Relaxed structures: MoCuAl2

One point defect at a time was put into MoCuAl2: Al vacancy; Mo-on-Cu antisite; Mo vacancy. The perfect cell has 32 atoms. Its lattice was held, and the atoms relaxed.

MoCuAl2 (Cmmm), relaxed in r2SCAN:
{"group": "Cmmm", "cell": {"a": 5.684, "b": 7.208, "c": 2.789}, "sites": [["Al", "4f", 0.25, 0.25, 0.5], ["Cu", "2b", 0, 0.5, 0], ["Mo", "2a", 0, 0, 0]]}

MoCuAl2 (Cmmm), relaxed in PBEsol:
{"group": "Cmmm", "cell": {"a": 5.659, "b": 7.185, "c": 2.785}, "sites": [["Al", "4f", 0.25, 0.25, 0.5], ["Cu", "2b", 0, 0.5, 0], ["Mo", "2a", 0, 0, 0]]}

MoCuAl2 (Cmmm), relaxed in r2SCAN+rVV10:
{"group": "Cmmm", "cell": {"a": 5.677, "b": 7.184, "c": 2.786}, "sites": [["Al", "4f", 0.25, 0.25, 0.5], ["Cu", "2b", 0, 0.5, 0], ["Mo", "2a", 0, 0, 0]]}

A neutral Al vacancy in MoCuAl2 (Cmmm), 32-atom cell, relaxed in r2SCAN:
{"group": "C2/m", "cell": {"a": 11.369, "b": 11.157, "c": 9.18, "beta": 128.26}, "sites": [["Al", "2a", 0, 0, 0], ["Al", "2b", 0, 0.5, 0], ["Al", "2c", 0, 0, 0.5], ["Al", "4e", 0.25, 0.25, 0], ["Al", "4f", 0.25, 0.25, 0.5], ["Al", "4g", 0, 0.2499, 0], ["Al", "4h", 0, 0.2526, 0.5], ["Al", "4i", 0.2441, 0.5, 0.9937], ["Al", "4i", 0.2476, 0.5, 0.5006], ["Cu", "8j", 0.0012, 0.1252, 0.7505], ["Cu", "8j", 0.0032, 0.3806, 0.2644], ["Mo", "8j", 0.2495, 0.3752, 0.7486], ["Mo", "8j", 0.2498, 0.1242, 0.7493]]}

A neutral Al vacancy in MoCuAl2 (Cmmm), 32-atom cell, relaxed in PBEsol:
{"group": "C2/m", "cell": {"a": 11.318, "b": 11.142, "c": 9.146, "beta": 128.22}, "sites": [["Al", "2a", 0, 0, 0], ["Al", "2b", 0, 0.5, 0], ["Al", "2c", 0, 0, 0.5], ["Al", "4e", 0.25, 0.25, 0], ["Al", "4f", 0.25, 0.25, 0.5], ["Al", "4g", 0, 0.2499, 0], ["Al", "4h", 0, 0.2536, 0.5], ["Al", "4i", 0.2452, 0.5, 0.4988], ["Al", "4i", 0.2454, 0.5, 0.9952], ["Cu", "8j", 0.0003, 0.1251, 0.7492], ["Cu", "8j", 0.002, 0.3805, 0.2631], ["Mo", "8j", 0.2497, 0.3754, 0.7489], ["Mo", "8j", 0.2497, 0.1244, 0.7492]]}

A neutral Al vacancy in MoCuAl2 (Cmmm), 32-atom cell, relaxed in r2SCAN+rVV10:
{"group": "C2/m", "cell": {"a": 11.354, "b": 11.145, "c": 9.156, "beta": 128.32}, "sites": [["Al", "2a", 0, 0, 0], ["Al", "2b", 0, 0.5, 0], ["Al", "2c", 0, 0, 0.5], ["Al", "4e", 0.25, 0.25, 0], ["Al", "4f", 0.25, 0.25, 0.5], ["Al", "4g", 0, 0.2498, 0], ["Al", "4h", 0, 0.2525, 0.5], ["Al", "4i", 0.2442, 0.5, 0.9939], ["Al", "4i", 0.2478, 0.5, 0.5006], ["Cu", "8j", 0.0011, 0.1252, 0.7504], ["Cu", "8j", 0.0033, 0.3807, 0.2647], ["Mo", "8j", 0.2491, 0.3754, 0.7482], ["Mo", "8j", 0.2497, 0.1241, 0.7493]]}

A neutral Mo-on-Cu antisite in MoCuAl2 (Cmmm), 32-atom cell, relaxed in r2SCAN:
{"group": "Fmmm", "cell": {"a": 11.157, "b": 11.369, "c": 14.416}, "sites": [["Al", "32p", 0.1237, 0.1245, 0.1271], ["Al", "32p", 0.1267, 0.1265, 0.3734], ["Cu", "4a", 0, 0, 0], ["Cu", "8c", 0, 0.25, 0.25], ["Cu", "8f", 0.25, 0.25, 0.25], ["Cu", "8g", 0.2457, 0, 0], ["Mo", "4b", 0, 0, 0.5], ["Mo", "8d", 0.25, 0, 0.25], ["Mo", "8e", 0.25, 0.25, 0], ["Mo", "8h", 0, 0.2448, 0], ["Mo", "8i", 0, 0, 0.2555]]}

A neutral Mo-on-Cu antisite in MoCuAl2 (Cmmm), 32-atom cell, relaxed in PBEsol:
{"group": "Fmmm", "cell": {"a": 11.142, "b": 11.318, "c": 14.37}, "sites": [["Al", "32p", 0.1237, 0.1245, 0.1267], ["Al", "32p", 0.127, 0.1263, 0.3732], ["Cu", "4a", 0, 0, 0], ["Cu", "8c", 0, 0.25, 0.25], ["Cu", "8f", 0.25, 0.25, 0.25], ["Cu", "8g", 0.2464, 0, 0], ["Mo", "4b", 0, 0, 0.5], ["Mo", "8d", 0.25, 0, 0.25], ["Mo", "8e", 0.25, 0.25, 0], ["Mo", "8h", 0, 0.2465, 0], ["Mo", "8i", 0, 0, 0.2551]]}

A neutral Mo-on-Cu antisite in MoCuAl2 (Cmmm), 32-atom cell, relaxed in r2SCAN+rVV10:
{"group": "Fmmm", "cell": {"a": 11.145, "b": 11.354, "c": 14.368}, "sites": [["Al", "32p", 0.1237, 0.1245, 0.1271], ["Al", "32p", 0.1267, 0.1266, 0.3732], ["Cu", "4a", 0, 0, 0], ["Cu", "8c", 0, 0.25, 0.25], ["Cu", "8f", 0.25, 0.25, 0.25], ["Cu", "8g", 0.2458, 0, 0], ["Mo", "4b", 0, 0, 0.5], ["Mo", "8d", 0.25, 0, 0.25], ["Mo", "8e", 0.25, 0.25, 0], ["Mo", "8h", 0, 0.2449, 0], ["Mo", "8i", 0, 0, 0.2555]]}

A neutral Mo vacancy in MoCuAl2 (Cmmm), 32-atom cell, relaxed in r2SCAN:
{"group": "Fmmm", "cell": {"a": 11.157, "b": 11.369, "c": 14.416}, "sites": [["Al", "32p", 0.1248, 0.1266, 0.3749], ["Al", "32p", 0.1257, 0.1218, 0.122], ["Cu", "8d", 0.25, 0, 0.25], ["Cu", "8e", 0.25, 0.25, 0], ["Cu", "8h", 0, 0.2477, 0], ["Cu", "8i", 0, 0, 0.2485], ["Mo", "4b", 0, 0, 0.5], ["Mo", "8c", 0, 0.25, 0.25], ["Mo", "8f", 0.25, 0.25, 0.25], ["Mo", "8g", 0.246, 0, 0.5]]}

A neutral Mo vacancy in MoCuAl2 (Cmmm), 32-atom cell, relaxed in PBEsol:
{"group": "Fmmm", "cell": {"a": 11.142, "b": 11.318, "c": 14.37}, "sites": [["Al", "32p", 0.1249, 0.1264, 0.3746], ["Al", "32p", 0.1253, 0.1219, 0.1217], ["Cu", "8d", 0.25, 0, 0.25], ["Cu", "8e", 0.25, 0.25, 0], ["Cu", "8h", 0, 0.2489, 0], ["Cu", "8i", 0, 0, 0.2481], ["Mo", "4b", 0, 0, 0.5], ["Mo", "8c", 0, 0.25, 0.25], ["Mo", "8f", 0.25, 0.25, 0.25], ["Mo", "8g", 0.2451, 0, 0.5]]}

A neutral Mo vacancy in MoCuAl2 (Cmmm), 32-atom cell, relaxed in r2SCAN+rVV10:
{"group": "Fmmm", "cell": {"a": 11.145, "b": 11.354, "c": 14.368}, "sites": [["Al", "32p", 0.1249, 0.1265, 0.3748], ["Al", "32p", 0.1254, 0.1218, 0.1218], ["Cu", "8d", 0.25, 0, 0.25], ["Cu", "8e", 0.25, 0.25, 0], ["Cu", "8h", 0, 0.2481, 0], ["Cu", "8i", 0, 0, 0.2488], ["Mo", "4b", 0, 0, 0.5], ["Mo", "8c", 0, 0.25, 0.25], ["Mo", "8f", 0.25, 0.25, 0.25], ["Mo", "8g", 0.2459, 0, 0.5]]}
